Relaxed structures: GaAl2BN4

Biaxial strain was applied to GaAl2BN4 in the (001) plane. Positive strain is tensile. The atoms and the rest of the lattice relaxed, so that the only stress is the imposed one.

GaAl2BN4 (I-4), relaxed in AM05 (VASP):
{"group": "I-4", "cell": {"a": 4.23, "c": 8.366}, "sites": [["Al", "2a", 0, 0, 0], ["Al", "2c", 0, 0.5, 0.25], ["B", "2b", 0, 0, 0.5], ["Ga", "2d", 0, 0.5, 0.75], ["N", "8g", 0.2148, 0.7736, 0.3886]]}

GaAl2BN4 (I-4), relaxed in SOGGA (VASP):
{"group": "I-4", "cell": {"a": 4.227, "c": 8.356}, "sites": [["Al", "2a", 0, 0, 0], ["Al", "2c", 0, 0.5, 0.25], ["B", "2b", 0, 0, 0.5], ["Ga", "2d", 0, 0.5, 0.75], ["N", "8g", 0.2146, 0.7739, 0.3886]]}

GaAl2BN4 (I-4), -1% biaxial strain in the (001) plane, relaxed in PBEsol (Quantum ESPRESSO):
{"group": "I-4", "cell": {"a": 4.192, "c": 8.462}, "sites": [["Al", "2a", 0, 0, 0], ["Al", "2c", 0, 0.5, 0.25], ["B", "2b", 0, 0, 0.5], ["Ga", "2d", 0, 0.5, 0.75], ["N", "8g", 0.2144, 0.7732, 0.3887]]}

GaAl2BN4 (I-4), -1% biaxial strain in the (001) plane, relaxed in AM05 (VASP):
{"group": "I-4", "cell": {"a": 4.188, "c": 8.452}, "sites": [["Al", "2a", 0, 0, 0], ["Al", "2c", 0, 0.5, 0.25], ["B", "2b", 0, 0, 0.5], ["Ga", "2d", 0, 0.5, 0.75], ["N", "8g", 0.2148, 0.7734, 0.3885]]}

GaAl2BN4 (I-4), -1% biaxial strain in the (001) plane, relaxed in SOGGA (VASP):
{"group": "I-4", "cell": {"a": 4.185, "c": 8.443}, "sites": [["Al", "2a", 0, 0, 0], ["Al", "2c", 0, 0.5, 0.25], ["B", "2b", 0, 0, 0.5], ["Ga", "2d", 0, 0.5, 0.75], ["N", "8g", 0.2146, 0.7736, 0.3886]]}

GaAl2BN4 (I-4), -1% biaxial strain in the (001) plane, relaxed in r2SCAN (VASP):
{"group": "I-4", "cell": {"a": 4.188, "c": 8.467}, "sites": [["Al", "2a", 0, 0, 0], ["Al", "2c", 0, 0.5, 0.25], ["B", "2b", 0, 0, 0.5], ["Ga", "2d", 0, 0.5, 0.75], ["N", "8g", 0.2154, 0.7708, 0.3883]]}

GaAl2BN4 (I-4), -2% biaxial strain in the (001) plane, relaxed in PBEsol (Quantum ESPRESSO):
{"group": "I-4", "cell": {"a": 4.149, "c": 8.544}, "sites": [["Al", "2a", 0, 0, 0], ["Al", "2c", 0, 0.5, 0.25], ["B", "2b", 0, 0, 0.5], ["Ga", "2d", 0, 0.5, 0.75], ["N", "8g", 0.2144, 0.773, 0.3887]]}

GaAl2BN4 (I-4), -2% biaxial strain in the (001) plane, relaxed in AM05 (VASP):
{"group": "I-4", "cell": {"a": 4.146, "c": 8.534}, "sites": [["Al", "2a", 0, 0, 0], ["Al", "2c", 0, 0.5, 0.25], ["B", "2b", 0, 0, 0.5], ["Ga", "2d", 0, 0.5, 0.75], ["N", "8g", 0.2148, 0.7732, 0.3885]]}

GaAl2BN4 (I-4), -2% biaxial strain in the (001) plane, relaxed in SOGGA (VASP):
{"group": "I-4", "cell": {"a": 4.142, "c": 8.527}, "sites": [["Al", "2a", 0, 0, 0], ["Al", "2c", 0, 0.5, 0.25], ["B", "2b", 0, 0, 0.5], ["Ga", "2d", 0, 0.5, 0.75], ["N", "8g", 0.2146, 0.7734, 0.3886]]}

GaAl2BN4 (I-4), -2% biaxial strain in the (001) plane, relaxed in r2SCAN (VASP):
{"group": "I-4", "cell": {"a": 4.145, "c": 8.546}, "sites": [["Al", "2a", 0, 0, 0], ["Al", "2c", 0, 0.5, 0.25], ["B", "2b", 0, 0, 0.5], ["Ga", "2d", 0, 0.5, 0.75], ["N", "8g", 0.2155, 0.7706, 0.3883]]}

GaAl2BN4 (I-4), -3% biaxial strain in the (001) plane, relaxed in PBEsol (Quantum ESPRESSO):
{"group": "I-4", "cell": {"a": 4.107, "c": 8.623}, "sites": [["Al", "2a", 0, 0, 0], ["Al", "2c", 0, 0.5, 0.25], ["B", "2b", 0, 0, 0.5], ["Ga", "2d", 0, 0.5, 0.75], ["N", "8g", 0.2145, 0.7728, 0.3887]]}

GaAl2BN4 (I-4), -3% biaxial strain in the (001) plane, relaxed in AM05 (VASP):
{"group": "I-4", "cell": {"a": 4.104, "c": 8.613}, "sites": [["Al", "2a", 0, 0, 0], ["Al", "2c", 0, 0.5, 0.25], ["B", "2b", 0, 0, 0.5], ["Ga", "2d", 0, 0.5, 0.75], ["N", "8g", 0.2149, 0.773, 0.3885]]}

GaAl2BN4 (I-4), -3% biaxial strain in the (001) plane, relaxed in SOGGA (VASP):
{"group": "I-4", "cell": {"a": 4.1, "c": 8.608}, "sites": [["Al", "2a", 0, 0, 0], ["Al", "2c", 0, 0.5, 0.25], ["B", "2b", 0, 0, 0.5], ["Ga", "2d", 0, 0.5, 0.75], ["N", "8g", 0.2147, 0.7732, 0.3885]]}

GaAl2BN4 (I-4), -3% biaxial strain in the (001) plane, relaxed in r2SCAN (VASP):
{"group": "I-4", "cell": {"a": 4.103, "c": 8.622}, "sites": [["Al", "2a", 0, 0, 0], ["Al", "2c", 0, 0.5, 0.25], ["B", "2b", 0, 0, 0.5], ["Ga", "2d", 0, 0.5, 0.75], ["N", "8g", 0.2155, 0.7705, 0.3883]]}

GaAl2BN4 (I-4), -3% biaxial strain in the (001) plane, other dimensions held, relaxed in PBEsol (Quantum ESPRESSO):
{"group": "I-4", "cell": {"a": 4.107, "c": 8.376}, "sites": [["Al", "2a", 0, 0, 0], ["Al", "2c", 0, 0.5, 0.25], ["B", "2b", 0, 0, 0.5], ["Ga", "2d", 0, 0.5, 0.75], ["N", "8g", 0.2143, 0.773, 0.3888]]}

GaAl2BN4 (I-4), -3% biaxial strain in the (001) plane, other dimensions held, relaxed in AM05 (VASP):
{"group": "I-4", "cell": {"a": 4.104, "c": 8.366}, "sites": [["Al", "2a", 0, 0, 0], ["Al", "2c", 0, 0.5, 0.25], ["B", "2b", 0, 0, 0.5], ["Ga", "2d", 0, 0.5, 0.75], ["N", "8g", 0.2147, 0.7732, 0.3886]]}

GaAl2BN4 (I-4), -3% biaxial strain in the (001) plane, other dimensions held, relaxed in SOGGA (VASP):
{"group": "I-4", "cell": {"a": 4.1, "c": 8.356}, "sites": [["Al", "2a", 0, 0, 0], ["Al", "2c", 0, 0.5, 0.25], ["B", "2b", 0, 0, 0.5], ["Ga", "2d", 0, 0.5, 0.75], ["N", "8g", 0.2145, 0.7734, 0.3887]]}

GaAl2BN4 (I-4), -3% biaxial strain in the (001) plane, other dimensions held, relaxed in r2SCAN (VASP):
{"group": "I-4", "cell": {"a": 4.103, "c": 8.385}, "sites": [["Al", "2a", 0, 0, 0], ["Al", "2c", 0, 0.5, 0.25], ["B", "2b", 0, 0, 0.5], ["Ga", "2d", 0, 0.5, 0.75], ["N", "8g", 0.2152, 0.7708, 0.3884]]}
